Relaxed structures from a DFT study of interstitial Zn in BeO (P63mc)

They can include metastable forms and reference structures, such as a clean host or a free molecule. Learned potentials proposed many of the starting structures, and made any amorphous part.

A periodic cell (Be52O52Zn, charge +2), relaxed in r2SCAN with forces of up to 0.18 eV/Å left:
105
Lattice="6.7271 6.991 0 -2.6908 9.3213 0 4.0363 2.3303 8.741" pbc="T T T"
Be -0.013 6.213 0.003
Be 1.339 8.555 0.016
Be 0.034 10.863 0
Be 5.414 10.882 0
Be 1.353 13.171 0.019
Be 4.06 13.17 0.001
Be 4.046 6.983 0.998
O 3.924 8.505 1.549
O 5.3 6.113 1.553
O 2.773 6.258 1.618
O 7.003 8.687 1.558
O 1.41 3.943 1.653
O 0.021 6.216 1.656
O -1.364 8.552 1.651
O 1.316 8.55 1.666
O 5.411 10.844 1.655
O 0.075 10.87 1.655
O 2.723 10.864 1.651
O 1.363 13.161 1.668
O 4.056 13.187 1.653
Be 2.712 3.084 2.197
Be 1.341 5.445 2.196
Be -0.022 7.767 2.197
Be -1.233 10.112 2.187
Be 1.374 10.11 2.204
Be 4.045 10.138 2.189
Be 6.818 10.165 2.185
Be 2.72 12.4 2.202
Be 5.403 12.415 2.192
Be 4.078 14.704 2.19
Be 4.044 5.274 2.286
Be 2.567 7.838 2.282
Zn 5.593 7.875 2.358
O 2.707 3.097 3.85
O 1.371 5.445 3.829
O -0.004 7.765 3.837
O 8.08 7.768 3.848
O 1.363 10.09 3.849
O 4.06 10.064 3.821
O 6.754 10.086 3.845
O 2.71 12.414 3.844
O 5.397 12.413 3.831
O 4.026 14.76 3.822
O 4.055 5.418 3.86
O 2.699 7.77 3.854
O 5.389 7.756 4.152
Be 4.053 3.847 4.402
Be 1.372 3.886 4.375
Be 2.704 6.211 4.393
Be 1.33 8.543 4.394
Be 0.021 10.868 4.379
Be 2.713 10.864 4.375
Be 5.4 10.865 4.374
Be 4.055 13.19 4.377
Be 6.731 13.205 4.37
Be 5.383 15.53 4.377
Be 5.396 6.166 4.469
Be 4.015 8.558 4.469
Be 6.782 8.563 4.48
O 4.044 3.862 6.044
O 2.711 6.216 6.018
O 1.35 8.53 6.023
O 9.438 8.533 6.046
O 2.719 10.865 6.013
O 5.402 10.864 6.026
O 8.091 10.879 6.04
O 4.058 13.197 6.019
O 6.738 13.207 6.012
O 5.385 15.534 6.028
O 5.393 6.168 6.075
O 4.015 8.554 6.078
O 6.76 8.551 6.094
Be 2.705 3.096 6.534
Be 5.361 7.742 6.532
Be 8.093 7.749 6.542
Be 1.395 10.074 6.52
Be 6.739 10.107 6.539
Be 2.723 12.413 6.546
Be 5.4 12.424 6.549
Be 8.086 12.462 6.519
Be 4.041 5.422 6.568
Be 2.689 7.761 6.58
Be 4.053 10.101 6.576
Be 4.054 14.736 6.577
Be 6.731 14.755 6.553
O 4.042 5.433 8.197
O 6.746 5.427 8.223
O 5.346 7.737 8.191
O 2.7 7.755 8.225
O 8.075 7.781 8.224
O 4.066 10.096 8.225
O 6.759 10.077 8.222
O 2.727 12.41 8.187
O 5.414 12.417 8.207
O 8.087 12.482 8.174
O 6.731 14.769 8.212
O 8.14 17.051 8.176
O 9.4 10.066 8.271
Be 9.537 8.437 8.582
Be 6.626 8.476 8.561
Be 8.059 11.009 8.581
Be 4.124 3.909 8.708
Be 5.393 6.192 8.739
Be 2.73 10.874 8.735
Be 6.73 13.226 8.737

A periodic cell (Be52O52Zn), relaxed in r2SCAN with forces of up to 0.25 eV/Å left:
105
Lattice="6.7271 6.991 0 -2.6908 9.3213 0 4.0363 2.3303 8.741" pbc="T T T"
Be 2.686 6.231 0.015
Be 1.369 8.54 0.012
Be 4.045 13.195 0.019
O 4.883 6.636 1.274
O -1.094 8.711 1.523
O 1.342 3.904 1.644
O 4.026 3.918 1.6
O 6.729 8.549 1.621
O 2.652 10.86 1.636
O 0.034 10.955 1.647
O -0.025 6.231 1.652
O 2.607 6.23 1.657
O 1.371 8.551 1.652
O 3.962 8.705 1.652
O 5.418 10.852 1.65
O 4.052 12.961 1.67
Zn 3.854 15.279 1.871
Be 2.602 12.344 2.026
Be 5.26 7.921 2.129
Be 2.695 3.166 2.166
Be 1.334 5.46 2.183
Be 4.113 5.516 2.151
Be 0.038 7.785 2.176
Be 2.687 7.788 2.175
Be 1.336 10.092 2.17
Be 6.748 10.095 2.165
Be -1.27 10.173 2.165
Be 4.024 10.169 2.19
Be 5.429 12.374 2.197
Be 3.483 13.835 3.05
O 2.707 3.126 3.825
O 1.344 5.446 3.837
O 8.084 7.745 3.821
O 0.034 7.773 3.835
O 2.698 7.794 3.836
O 5.377 7.788 3.797
O 1.361 10.128 3.83
O 4.044 10.136 3.846
O 6.751 10.08 3.815
O 2.747 12.527 3.801
O 3.994 5.47 3.854
O 5.439 12.378 3.879
Be 5.404 6.21 4.325
Be 6.733 8.533 4.344
O 4.167 14.56 4.264
Be 1.348 3.898 4.351
Be 4.017 3.938 4.365
Be 2.679 6.243 4.367
Be 1.366 8.564 4.369
Be 4.037 8.554 4.365
Be 5.427 10.836 4.382
Be 0.009 10.889 4.36
Be 2.702 10.886 4.365
Be 6.763 13.212 4.384
Be 5.444 15.508 4.425
Be 4.234 13.066 4.67
O 4.07 3.916 5.983
O 2.689 6.238 6.019
O 5.388 6.242 6.024
O 1.36 8.57 6.026
O 4.044 8.559 6.006
O 6.731 8.555 5.985
O 9.431 8.573 6.007
O 2.691 10.89 6.012
O 5.411 10.866 6.025
O 8.073 10.901 5.985
O 6.732 13.22 6.036
O 5.436 15.557 6.057
O 4.075 13.122 6.187
Be 2.704 3.168 6.486
Be 4.052 5.476 6.539
Be 5.39 7.781 6.549
Be 8.064 7.777 6.514
Be 4.059 10.099 6.538
Be 6.753 10.094 6.549
Be 4.052 14.775 6.542
Be 2.703 7.786 6.553
Be 1.346 10.113 6.559
Be 2.679 12.433 6.582
Be 5.436 12.392 6.636
Be 8.086 12.448 6.55
Be 6.751 14.776 6.575
O 8.024 7.769 8.113
O 9.434 10.214 8.075
O 4.047 5.474 8.188
O 6.726 5.456 8.196
O 2.698 7.791 8.2
O 5.376 7.79 8.197
O 4.065 10.103 8.166
O 6.75 10.112 8.198
O 5.403 12.421 8.243
O 2.682 12.466 8.188
O 8.079 12.467 8.192
O 6.732 14.77 8.216
O 8.06 17.127 8.251
Be 9.285 8.671 8.554
Be 4.036 3.925 8.698
Be 5.386 6.242 8.728
Be 4.04 8.559 8.736
Be 2.773 10.928 8.678
Be 8.076 10.913 8.734
Be 4.044 13.236 8.732
Be 6.736 13.204 8.731
Be 9.431 13.224 8.735
Be 5.369 15.571 8.69

A periodic cell (Be52O52Zn, charge -2), relaxed in r2SCAN with forces of up to 0.13 eV/Å left:
105
Lattice="6.7271 6.991 0 -2.6908 9.3213 0 4.0363 2.3303 8.741" pbc="T T T"
Be 1.29 3.804 0.007
Be 5.385 6.253 0.005
Be -1.329 8.567 -0.001
Be -0.065 10.827 0.034
Be 2.71 10.847 0.032
Be 1.336 13.178 0.022
Be 4.036 13.233 0.018
Zn 7.11 8.419 1.486
O 3.695 8.347 1.561
O 5.35 11.265 1.557
O 1.291 3.84 1.671
O 4.023 3.853 1.671
O 2.641 6.11 1.658
O 0.045 6.237 1.659
O 5.343 6.259 1.66
O -1.263 8.442 1.692
O 1.289 8.51 1.666
O 0.178 10.82 1.71
O 2.765 10.859 1.661
O 3.983 13.315 1.666
O 5.544 9.227 2.017
Be 4.198 10.023 2.133
Be 2.668 3.029 2.212
Be 1.329 5.383 2.188
Be 4.019 5.404 2.176
Be 0.03 7.715 2.216
Be 2.54 7.657 2.191
Be 1.472 10.057 2.194
Be 2.709 12.414 2.178
Be 5.352 12.616 2.19
Be 4.028 14.855 2.205
Be 5.044 7.788 2.261
Be 6.513 10.395 2.292
Be -0.991 9.881 2.514
Be 6.873 8.451 3.72
O 1.357 5.404 3.845
O 4.04 5.403 3.834
O 4.066 10.081 3.847
O 2.713 12.412 3.834
O 5.392 12.446 3.847
O 2.705 3.059 3.863
O 0.038 7.702 3.885
O 2.679 7.727 3.854
O 5.331 7.696 3.88
O 1.421 10.054 3.851
O 6.744 10.166 3.899
O 4.059 14.77 3.857
O 5.608 16.935 4.088
Be 4.045 3.859 4.349
Be 2.743 10.827 4.339
Be 1.353 3.855 4.398
Be 2.689 6.19 4.364
Be 5.4 6.203 4.389
Be 1.366 8.513 4.399
Be 4.062 8.531 4.397
Be 5.386 10.854 4.412
Be 4.062 13.213 4.353
Be 6.749 13.162 4.401
Be 0.101 10.837 4.466
Be 5.429 15.446 4.496
O 4.051 3.867 5.989
O 2.676 6.212 5.99
O 5.407 6.186 6.014
O 1.34 8.531 6.039
O 4.046 8.523 6.031
O 2.709 10.81 5.958
O 5.374 10.866 6.039
O 8.075 10.865 6.02
O 4.082 13.201 5.968
O 6.747 13.175 6.049
O 6.748 8.505 6.136
O 5.397 15.469 6.112
O 6.779 17.851 6.071
Be 2.766 12.364 6.41
Be 2.667 3.083 6.524
Be 4.035 5.468 6.483
Be 2.699 7.769 6.55
Be 6.721 10.024 6.539
Be 5.429 7.755 6.553
Be 8.061 7.757 6.569
Be 1.372 10.088 6.581
Be 4.047 10.072 6.565
Be 5.393 12.405 6.585
Be 8.085 12.399 6.578
Be 4.037 14.721 6.586
Be 6.744 14.725 6.608
O 2.848 12.304 7.934
O 3.994 5.508 8.056
O 9.355 10.077 8.107
O 6.714 5.399 8.23
O 5.365 7.719 8.227
O 8.086 7.734 8.248
O 2.676 7.816 8.163
O 4.045 10.064 8.204
O 6.681 10.059 8.178
O 5.409 12.41 8.223
O 8.081 12.414 8.219
O 6.741 14.742 8.244
O 8.081 17.102 8.222
Be 4.12 3.848 8.318
Be 4.044 8.529 8.736
Be 6.709 8.502 8.721
Be 5.377 10.85 8.74
Be 8.02 10.824 8.739
Be 9.417 13.256 8.727

A periodic cell (Be52O52Zn, charge -4), relaxed in r2SCAN with forces of up to 0.24 eV/Å left:
105
Lattice="6.7271 6.991 0 -2.6908 9.3213 0 4.0363 2.3303 8.741" pbc="T T T"
Be 5.379 6.221 0.036
Be 4.193 8.563 0.035
Be 1.354 13.181 0.023
Be 4.088 13.231 0.031
Be 5.445 10.71 0.06
Be -1.821 9.053 0.297
O 5.477 9.251 0.549
O 1.419 3.984 1.649
Zn 6.721 8.354 1.576
O 2.8 10.836 1.642
O 5.2 6.001 1.709
O 0.036 6.217 1.681
O 2.664 6.185 1.689
O -1.234 8.434 1.72
O 1.359 8.505 1.676
O 0.221 10.796 1.651
O 1.326 13.1 1.672
O 4.039 13.23 1.676
O 3.875 8.418 1.836
O 5.436 11.047 1.809
Be 2.632 2.999 2.159
Be 3.937 5.3 2.207
Be 1.351 5.452 2.186
Be 0.048 7.725 2.18
Be -1.055 10.002 2.231
Be 1.494 10.041 2.176
Be 4.192 10.003 2.172
Be 2.729 12.389 2.168
Be 5.391 12.508 2.227
Be 4.007 14.844 2.192
Be 2.621 7.706 2.252
Be 6.807 10.26 2.283
Be 5.122 7.525 2.37
Be 6.666 8.504 3.626
O 2.683 3.05 3.834
O 1.343 5.429 3.847
O 1.406 10.053 3.835
O 2.711 12.394 3.83
O 4.035 14.758 3.846
O 3.995 5.364 3.866
O 0.022 7.748 3.87
O 2.637 7.725 3.912
O 8.166 7.691 3.863
O 4.076 10.064 3.881
O 6.732 10.18 3.923
O 5.386 12.467 3.879
O 5.225 7.654 3.999
Be 4.028 3.824 4.343
Be 1.339 3.866 4.388
Be 2.674 6.189 4.393
Be 5.381 6.167 4.409
Be 1.344 8.52 4.423
Be 0.024 10.812 4.365
Be 2.736 10.822 4.364
Be 5.395 10.873 4.414
Be 4.053 13.215 4.355
Be 6.729 13.205 4.388
Be 5.389 15.52 4.396
Be 4.005 8.516 4.451
O 4.049 3.848 5.962
O 2.698 6.208 5.997
O 5.454 6.19 5.99
O 2.714 10.824 5.985
O 5.394 10.882 6.047
O 8.083 10.888 5.98
O 4.072 13.208 5.968
O 6.722 13.219 6.001
O 5.401 15.506 6.041
O 6.764 17.781 5.954
O 1.359 8.527 6.068
O 4.031 8.521 6.075
O 6.76 8.546 6.159
Be 2.655 3.022 6.423
Be 4.089 5.469 6.455
Be 2.752 12.379 6.454
Be 8.064 12.431 6.534
Be 2.712 7.743 6.626
Be 5.445 7.779 6.562
Be 8.06 7.767 6.569
Be 1.375 10.097 6.608
Be 4.065 10.079 6.637
Be 6.759 10.063 6.589
Be 5.396 12.415 6.57
Be 4.06 14.736 6.569
Be 6.739 14.755 6.592
O 9.309 9.875 7.919
O 4.209 5.579 7.965
O 2.834 12.401 7.967
O 7.963 12.519 8.072
O 6.771 5.407 8.21
O 8.065 7.704 8.237
O 2.709 7.767 8.243
O 5.427 7.763 8.225
O 4.182 10.02 8.188
O 6.78 10.11 8.248
O 5.406 12.419 8.197
O 6.74 14.778 8.231
O 8.074 17.101 8.241
Be 3.921 3.938 8.382
Be 5.422 6.209 8.721
Be 4.065 8.558 8.74
Be 6.749 8.552 8.735
Be 5.405 10.834 8.735
Be 4.023 13.159 8.726
Be 6.739 13.204 8.722

A periodic cell (Be52O52Zn, charge -3, net moment 1 μB), relaxed in r2SCAN with forces of up to 0.11 eV/Å left:
105
Lattice="6.7271 6.991 0 -2.6908 9.3213 0 4.0363 2.3303 8.741" pbc="T T T"
Be 4.194 8.575 0.021
Be 1.362 13.179 0.016
Be 4.09 13.214 0.025
Be 5.442 10.696 0.059
Be -1.778 9.003 0.273
O 5.519 9.219 0.515
Zn 6.738 8.385 1.566
O 0.146 10.806 1.647
O 1.383 3.922 1.651
O 5.26 6.079 1.691
O 0.039 6.186 1.679
O 2.674 6.18 1.68
O -1.249 8.383 1.726
O 1.342 8.507 1.673
O 2.759 10.843 1.653
O 1.332 13.127 1.672
O 4.026 13.219 1.677
O 3.864 8.459 1.831
O 5.378 11.034 1.811
Be 2.66 3.027 2.168
Be 3.973 5.338 2.196
Be 1.359 5.425 2.186
Be 0.052 7.691 2.189
Be -1.072 9.909 2.247
Be 1.449 10.05 2.176
Be 4.119 10.044 2.217
Be 2.715 12.39 2.174
Be 5.382 12.498 2.232
Be 4.019 14.77 2.201
Be 2.61 7.716 2.25
Be 6.722 10.299 2.338
Be 5.067 7.575 2.377
Be 6.695 8.553 3.684
O 2.688 3.058 3.828
O 1.354 5.426 3.848
O 1.397 10.059 3.832
O 2.708 12.397 3.829
O 4.037 14.753 3.84
O 4.019 5.382 3.852
O 0.026 7.742 3.873
O 2.65 7.731 3.91
O 8.16 7.686 3.861
O 4.062 10.077 3.894
O 6.73 10.203 3.949
O 5.383 12.468 3.883
O 5.265 7.684 3.961
Be 4.037 3.837 4.345
Be 1.352 3.88 4.401
Be 2.684 6.192 4.389
Be 5.396 6.181 4.401
Be 1.35 8.52 4.421
Be 0.025 10.814 4.361
Be 2.721 10.832 4.38
Be 5.383 10.888 4.439
Be 4.051 13.212 4.367
Be 6.735 13.201 4.392
Be 5.395 15.509 4.403
Be 4.013 8.526 4.454
O 6.76 17.776 5.947
O 4.053 3.853 5.963
O 2.704 6.208 5.998
O 5.461 6.207 5.978
O 2.711 10.829 5.999
O 8.089 10.887 5.992
O 4.077 13.208 5.976
O 6.73 13.212 6.007
O 5.406 15.506 6.038
O 1.365 8.527 6.066
O 4.04 8.523 6.07
O 6.761 8.549 6.146
O 5.393 10.882 6.059
Be 2.659 3.014 6.415
Be 4.1 5.478 6.45
Be 2.756 12.385 6.459
Be 8.072 12.431 6.543
Be 2.719 7.741 6.624
Be 5.45 7.787 6.563
Be 8.056 7.764 6.553
Be 1.375 10.092 6.599
Be 4.064 10.08 6.644
Be 6.761 10.063 6.592
Be 5.403 12.415 6.574
Be 4.064 14.741 6.561
Be 6.746 14.751 6.587
O 9.332 9.847 7.916
O 4.231 5.569 7.96
O 2.829 12.416 7.983
O 7.973 12.507 8.095
O 6.785 5.409 8.207
O 8.068 7.697 8.23
O 2.713 7.758 8.244
O 5.432 7.76 8.229
O 4.166 10.026 8.2
O 5.405 12.425 8.206
O 6.744 14.772 8.227
O 8.077 17.097 8.245
Be 3.904 3.905 8.316
O 6.784 10.109 8.254
Be 5.432 6.213 8.704
Be 9.395 8.51 8.728
Be 4.065 8.551 8.736
Be 6.751 8.552 8.728
Be 5.403 10.833 8.73
Be 4.044 13.167 8.705
Be 6.74 13.204 8.725

A periodic cell (Be52O52Zn, charge +2), relaxed in r2SCAN with forces of up to 0.25 eV/Å left:
105
Lattice="6.7271 6.991 0 -2.6908 9.3213 0 4.0363 2.3303 8.741" pbc="T T T"
Be 0.006 1.556 0.013
Be 1.348 3.884 0.017
Be 0.015 6.204 0.043
Be 2.684 6.22 0.009
Be 5.357 6.232 0.042
Be 4.044 8.539 0.001
Be -1.343 8.559 0.036
Be 1.378 8.556 0.033
Be 5.396 10.848 0.037
Be 0.005 10.893 0.005
Be 2.699 10.883 0.02
Be 4.042 13.211 0.027
O 4.019 3.922 1.621
O 4.043 8.531 1.65
O -0.002 10.894 1.643
O 4.065 13.23 1.636
O 1.352 3.896 1.661
O -0.001 6.205 1.663
O 2.68 6.235 1.658
O 5.38 6.217 1.666
O 1.348 8.542 1.664
O -1.338 8.564 1.658
O 6.737 8.55 1.651
O 2.699 10.899 1.717
O 5.4 10.872 1.659
Be 1.3 10.089 2.142
Be 4.086 10.076 2.143
Be 2.691 12.551 2.12
Be 2.698 3.126 2.177
Be 1.348 5.442 2.195
Be 4.021 5.468 2.189
Be -0.023 7.75 2.163
Be 2.694 7.775 2.155
Be 5.413 7.76 2.161
Be -1.341 10.116 2.191
Be 6.751 10.099 2.195
Be 5.383 12.423 2.192
Be 4.05 14.783 2.191
O 2.692 12.79 3.735
O 2.722 3.117 3.84
O 3.999 5.521 3.847
O -0.055 7.715 3.823
O 5.441 7.73 3.82
O 8.062 7.787 3.846
O 1.187 9.99 3.806
O 4.206 9.981 3.813
O 6.778 10.106 3.85
O 5.364 12.409 3.849
O 4.068 14.817 3.842
O 1.345 5.45 3.852
O 2.683 7.828 3.879
Be 1.215 8.465 4.225
Be 4.162 8.457 4.222
Zn 2.699 11.046 4.163
Be 1.373 3.893 4.377
Be 4.005 3.991 4.365
Be 2.669 6.224 4.392
Be 5.398 6.207 4.372
Be 6.748 8.555 4.37
Be -0.051 10.888 4.375
Be 5.454 10.864 4.379
Be 6.71 13.174 4.377
Be 4.079 13.302 4.367
Be 5.372 15.566 4.372
Be 2.691 9.281 5.54
O 4.056 3.871 6.02
O 2.693 6.188 6.049
O 5.384 6.22 6.029
O 6.712 8.549 6.025
O 1.399 8.571 6.019
O 3.978 8.566 6.017
O 9.404 8.559 6.037
O 5.405 10.887 6.045
O 8.081 10.876 6.034
O 4.035 13.194 6.022
O 6.736 13.213 6.035
O 5.4 15.55 6.028
O 2.698 10.754 6.137
Be 2.69 3.129 6.572
Be 4.059 5.417 6.575
Be 5.425 7.743 6.578
Be 8.051 7.778 6.575
Be 6.756 10.096 6.574
Be 5.395 12.45 6.579
Be 8.062 12.406 6.58
Be 2.699 12.478 6.6
Be 6.683 14.735 6.584
Be 4.045 14.763 6.565
Be 2.695 7.599 6.697
Be 1.208 10.171 6.707
Be 4.183 10.16 6.712
O 4.044 5.434 8.211
O 6.724 5.445 8.199
O 2.699 7.753 8.241
O 5.373 7.77 8.201
O 8.066 7.785 8.211
O 6.735 10.101 8.215
O 9.425 10.103 8.213
O 2.701 12.425 8.21
O 5.393 12.437 8.229
O 8.075 12.431 8.23
O 6.739 14.767 8.213
O 4.063 10.1 8.265
O 8.053 17.098 8.256
Be 5.366 15.556 8.732

A periodic cell (Be52O52Zn, charge +1, net moment 1 μB), relaxed in r2SCAN with forces of up to 0.20 eV/Å left:
105
Lattice="6.7271 6.991 0 -2.6908 9.3213 0 4.0363 2.3303 8.741" pbc="T T T"
Be 0.004 6.195 0.006
Be 2.707 6.207 0.003
Be 2.719 10.891 0.014
Be 1.363 13.237 0.005
Be 4.023 13.187 0.002
Be -0.019 1.583 0.051
Be 1.49 8.466 0.123
Be -1.493 8.47 0.175
Be -0.003 11.062 0.175
O 1.351 3.901 1.642
O 0.01 6.226 1.635
O 2.696 6.226 1.645
O 5.385 6.233 1.636
O 4.041 8.545 1.639
O 2.691 10.88 1.648
O 5.39 10.883 1.626
O 4.031 13.208 1.649
O 4.043 3.903 1.655
O -1.353 8.523 1.725
O 1.359 8.538 1.681
O 6.717 8.565 1.676
O 0.019 10.924 1.723
Be 2.694 3.156 2.223
Be 1.356 5.448 2.183
Be 4.043 5.462 2.179
Be 0.002 7.753 2.223
Be 2.716 7.764 2.213
Be 5.383 7.779 2.195
Be -1.354 10.118 2.219
Be 1.348 10.105 2.2
Be 4.054 10.096 2.157
Be 6.734 10.115 2.184
Be 2.688 12.438 2.193
Be 5.392 12.43 2.157
Be 4.008 14.765 2.205
O 2.679 3.129 3.834
O 1.357 5.448 3.828
O 4.039 5.471 3.815
O -0.002 7.762 3.844
O 2.696 7.778 3.841
O 5.387 7.779 3.832
O 8.074 7.787 3.843
O 1.314 10.08 3.797
O 4.058 10.088 3.784
O 6.742 10.107 3.816
O 5.41 12.426 3.784
O 4.029 14.806 3.8
O 2.694 12.434 3.86
Be 3.991 3.934 4.33
Be 2.677 10.803 4.276
Be 5.398 10.872 4.303
Be 4.097 13.265 4.276
Be 1.338 3.899 4.37
Be 2.692 6.231 4.372
Be 5.384 6.234 4.362
Be 1.338 8.539 4.375
Be 4.048 8.538 4.353
Be 6.731 8.558 4.366
Be 0 10.891 4.363
Be 6.746 13.208 4.355
Be 5.387 15.56 4.37
O 2.634 10.566 5.846
O 4.286 13.428 5.846
O 3.858 4.012 5.95
O 2.683 6.247 6.023
O 5.392 6.225 6.017
O 1.314 8.497 6.024
O 4.064 8.515 6.013
O 6.735 8.556 6.019
O 9.431 8.573 6.017
O 5.408 10.858 5.955
O 8.047 10.883 6.021
O 6.763 13.195 6.014
O 5.42 15.608 6.02
Zn 2.736 12.415 6.348
Be 4.034 10.06 6.4
Be 5.413 12.452 6.396
Be 2.654 3.132 6.544
Be 4.017 5.492 6.548
Be 2.684 7.775 6.543
Be 5.399 7.771 6.544
Be 8.089 7.804 6.547
Be 1.31 10.033 6.522
Be 6.732 10.098 6.53
Be 8.084 12.435 6.548
Be 6.718 14.75 6.544
Be 4.089 14.842 6.522
Be 4.005 11.681 7.834
O 4.051 5.44 8.207
O 6.735 5.472 8.21
O 2.697 7.787 8.204
O 5.383 7.792 8.203
O 8.08 7.784 8.206
O 6.753 10.094 8.205
O 9.444 10.112 8.204
O 4.041 10.164 8.242
O 8.07 12.434 8.207
O 6.715 14.746 8.209
O 8.059 17.081 8.21
O 5.335 12.402 8.251
O 2.749 12.407 8.497
Be 5.377 6.246 8.739
Be 9.405 8.56 8.737
Be 8.101 10.882 8.74
Be 9.424 13.214 8.732

A periodic cell (Be52O52Zn), relaxed in r2SCAN with forces of up to 0.25 eV/Å left:
105
Lattice="6.7271 6.991 0 -2.6908 9.3213 0 4.0363 2.3303 8.741" pbc="T T T"
Be 1.339 3.906 0.014
Be -1.345 8.527 0.021
Be 1.353 13.221 0.007
Be -0.061 1.579 0.079
O 0.086 6.27 1.51
O 5.376 10.821 1.542
O 4.046 3.899 1.649
O 2.723 6.218 1.626
O 5.377 6.237 1.602
O -1.311 8.545 1.628
O 4.031 8.545 1.622
O 1.362 8.55 1.616
O 0.003 10.891 1.642
O 2.688 10.877 1.633
O 1.335 3.898 1.653
O 6.709 8.551 1.685
O 4.064 13.206 1.684
Be 5.544 12.367 1.982
Be 0.028 7.767 2.132
Be 1.328 10.088 2.133
Be 4.044 10.095 2.127
Be 4.04 14.845 2.117
Be 2.684 3.119 2.177
Be 1.378 5.447 2.173
Be 4.057 5.446 2.175
Be 2.701 7.768 2.159
Be 5.368 7.782 2.191
Be -1.339 10.113 2.178
Be 6.718 10.108 2.217
Be 2.669 12.418 2.191
O 5.991 12.199 3.444
O 4.063 15.044 3.704
O 2.656 3.106 3.826
O 1.535 5.44 3.832
O 4.098 5.436 3.832
O 0.012 7.737 3.8
O 2.707 7.776 3.82
O 5.355 7.798 3.832
O 8.107 7.805 3.829
O 1.294 10.028 3.795
O 6.746 10.035 3.848
O 4.019 10.092 3.775
O 2.458 12.301 3.842
Zn 4.571 13.288 4.047
Be 2.608 10.74 4.198
Be 1.334 3.87 4.347
Be 1.342 8.507 4.342
Be 4.045 8.566 4.346
Be 5.371 10.983 4.335
Be 6.923 13.155 4.305
Be 5.416 15.617 4.349
Be 3.959 3.89 4.367
Be 2.78 6.23 4.366
Be 5.4 6.253 4.354
Be 6.729 8.545 4.359
Be -0.006 10.893 4.35
Be 3.489 12.244 5.215
O 3.961 3.901 6.048
O 2.703 6.238 6.02
O 5.373 6.231 6.006
O 6.74 8.527 6.012
O 9.424 8.547 6.012
O 1.346 8.56 5.997
O 4.03 8.568 6.003
O 5.41 10.845 6.036
O 8.058 10.877 6.006
O 2.724 10.958 5.974
O 6.735 13.205 5.978
O 5.365 15.51 6.006
O 3.793 13.21 6.433
Be 2.691 7.784 6.537
Be 5.39 7.776 6.529
Be 8.069 7.754 6.544
Be 1.332 10.101 6.535
Be 4.073 10.101 6.542
Be 6.734 10.084 6.54
Be 5.352 12.435 6.503
Be 8.069 12.426 6.531
Be 6.721 14.751 6.535
Be 2.636 3.114 6.553
Be 4.029 5.465 6.554
Be 3.987 14.788 6.616
Be 2.465 12.53 6.851
O 4.046 5.436 8.193
O 2.693 7.778 8.183
O 5.392 7.774 8.164
O 8.083 7.769 8.185
O 4.029 10.13 8.159
O 6.727 10.091 8.19
O 9.396 10.108 8.199
O 5.39 12.437 8.207
O 8.061 12.427 8.167
O 6.734 14.765 8.193
O 8.078 17.087 8.185
O 6.729 5.489 8.259
O 2.596 12.412 8.366
Be 6.735 8.545 8.723
Be 4.071 8.574 8.663
Be 9.407 8.557 8.716
Be 5.39 10.888 8.708
Be 8.052 10.877 8.722
Be 4.033 13.224 8.73
Be 6.723 13.208 8.719
Be 9.412 13.187 8.68
Be 8.074 15.532 8.732

A periodic cell (Be52O52Zn), relaxed in r2SCAN with forces of up to 0.25 eV/Å left:
105
Lattice="6.7271 6.991 0 -2.6908 9.3213 0 4.0363 2.3303 8.741" pbc="T T T"
Be 1.364 3.921 0.042
Be 0.019 6.195 0.008
Be 2.702 6.206 0.003
Be 5.386 6.166 0.04
Be -1.32 8.494 0.04
Be 0.032 10.806 0.002
Be 1.352 13.16 0.02
Be 4.026 8.51 0.05
Be 5.362 10.895 0.069
O 1.334 3.899 1.648
O 2.686 6.211 1.628
O 1.342 8.505 1.645
O 6.753 8.531 1.647
O 0.017 10.796 1.611
O 2.706 10.763 1.562
O 4.108 13.2 1.589
O 0.026 6.187 1.66
O 5.421 6.173 1.653
O -1.329 8.493 1.675
O 4.047 8.506 1.687
O 5.358 10.867 1.698
O 1.369 13.131 1.797
Be 2.909 12.279 2.004
Be 2.533 2.987 2.071
Be 1.372 5.433 2.198
Be 4.044 5.532 2.218
Be 0.009 7.734 2.202
Be 2.691 7.76 2.208
Be 5.423 7.753 2.188
Be -1.351 10.044 2.183
Be 1.354 10.039 2.159
Be 4.05 10.04 2.215
Be 6.718 10.074 2.186
Be 5.423 12.414 2.212
Be 4.049 14.728 2.192
Be 1.419 12.595 3.416
O 2.522 2.881 3.636
O 2.966 12.126 3.551
O 4.026 5.95 3.719
O 1.393 5.431 3.846
O 5.468 7.84 3.847
O 1.344 10.094 3.827
O 6.747 10.1 3.842
O 4.017 14.714 3.843
O 0.001 7.741 3.855
O 8.065 7.685 3.85
O 2.628 7.86 3.854
O 4.09 10.018 3.857
O 5.434 12.414 3.854
Be 1.385 3.849 4.34
Be 5.425 6.319 4.34
Be 4.018 13.137 4.334
Be 2.667 6.334 4.364
Be 4.064 8.515 4.374
Be 1.315 8.56 4.387
Be 6.775 8.556 4.379
Be -0.033 10.799 4.377
Be 2.756 10.774 4.367
Be 5.409 10.846 4.371
Be 6.755 13.18 4.386
Be 5.369 15.478 4.38
Zn 4.162 4.351 4.943
O 1.338 8.543 6.04
O 4.049 8.522 6.031
O 6.758 8.533 6.043
O 9.42 8.538 6.039
O 5.4 10.85 6.022
O 2.703 10.86 6.021
O 8.117 10.85 6.015
O 4.02 13.169 6.025
O 6.75 13.182 6.037
O 5.381 15.496 6.043
O 2.713 6.218 6.051
O 5.378 6.2 6.062
Be 5.39 12.397 6.538
Be 8.082 7.732 6.577
Be 2.695 7.777 6.566
Be 5.404 7.775 6.565
Be 1.351 10.1 6.561
Be 4.054 10.075 6.56
Be 6.75 10.087 6.557
Be 8.103 12.401 6.561
Be 4.036 14.726 6.572
Be 6.734 14.734 6.568
O 4.017 3.936 6.732
Be 9.386 10.059 6.693
Be 2.714 12.377 6.669
Be 4.025 5.566 6.818
O 6.734 5.404 8.246
O 8.077 7.704 8.243
O 2.697 7.767 8.208
O 5.406 7.77 8.205
O 4.051 10.06 8.209
O 6.733 10.081 8.206
O 5.401 12.387 8.175
O 8.108 12.393 8.206
O 6.735 14.728 8.235
O 8.083 17.082 8.199
O 9.335 10.011 8.322
O 2.774 12.339 8.296
O 4.04 5.554 8.379
Be 4.042 3.862 8.65
Be 5.388 10.838 8.735
Be 6.743 13.13 8.691
Be 8.105 15.542 8.706
